Relaxed structures: MgSiO3

In MgSiO3, every Mg atom was replaced by Zn or Sn. Each began in the structure of MgSiO3, and the atoms and the lattice relaxed within its symmetry.

SnSiO3 (R-3), relaxed in PBEsol (VASP):
{"group": "R-3", "cell": {"a": 4.723, "c": 20.924}, "sites": [["O", "18f", 0.0003, 0.6272, 0.547], ["Si", "6c", 0, 0, 0.1667], ["Sn", "6c", 0, 0, 0.3954]]}
